Relaxed structures: MgHgZnTe3

Films of MgHgZnTe3 with (11-20) faces were cut to different thicknesses. Each has the bulk's composition, and bare surfaces. Indices refer to the conventional cell of the ordered crystal (P3m1). The in-plane lattice was held at the bulk's, and all atoms relaxed.

The (11-20) surface of MgHgZnTe3 (P3m1), 4.5 Å film, relaxed in PBEsol (VASP):
12
Lattice="11.0339 0 0 0 7.754 0 0 0 15.2384" pbc="T T F"
Te 1.136 1.653 6.148
Te 4.819 6.524 6.214
Te 8.296 4.061 6.424
Mg 3.555 0.953 7.306
Zn 7.161 6.235 7.271
Hg 10.892 3.835 7.36
Mg 3.555 4.83 7.932
Hg 10.892 7.712 7.878
Zn 7.161 2.358 7.967
Te 8.296 0.184 8.814
Te 4.819 2.647 9.024
Te 1.136 5.53 9.09

The (11-20) surface of MgHgZnTe3 (P3m1), 6.7 Å film, relaxed in PBEsol (VASP):
18
Lattice="11.0339 0 0 0 7.754 0 0 0 17.4768" pbc="T T F"
Te 0.911 1.266 6.189
Te 4.757 6.439 6.295
Te 8.107 3.948 6.469
Mg 3.568 1.077 6.878
Hg 10.797 3.659 6.965
Zn 7.189 6.284 7.133
Te 8.354 0.217 8.738
Hg 0.266 0.3 8.738
Te 4.769 2.7 8.738
Zn 7.445 2.764 8.738
Te 1.12 5.334 8.738
Mg 3.936 5.37 8.738
Zn 7.189 6.284 10.344
Hg 10.797 3.659 10.512
Mg 3.568 1.077 10.598
Te 8.107 3.948 11.008
Te 4.757 6.439 11.182
Te 0.911 1.266 11.288

The (11-20) surface of MgHgZnTe3 (P3m1), 9.0 Å film, relaxed in PBEsol (VASP):
24
Lattice="11.0339 0 0 0 7.754 0 0 0 19.7152" pbc="T T F"
Te 0.955 1.35 6.081
Te 4.754 6.466 6.207
Te 8.123 3.937 6.498
Mg 3.509 1 7.076
Hg 10.797 3.632 7.109
Zn 7.121 6.231 7.204
Hg 0.052 0.104 8.388
Mg 3.843 5.266 8.512
Zn 7.432 2.698 8.692
Te 8.27 0.142 8.824
Te 4.769 2.662 8.864
Te 1.062 5.283 8.901
Te 1.062 1.406 10.814
Te 8.27 4.019 10.891
Te 4.769 6.539 10.851
Zn 7.432 6.575 11.023
Mg 3.843 1.389 11.204
Hg 0.052 3.981 11.327
Zn 7.121 2.354 12.511
Mg 3.509 4.877 12.639
Hg 10.797 7.509 12.606
Te 8.123 0.06 13.217
Te 4.754 2.589 13.508
Te 0.955 5.227 13.634
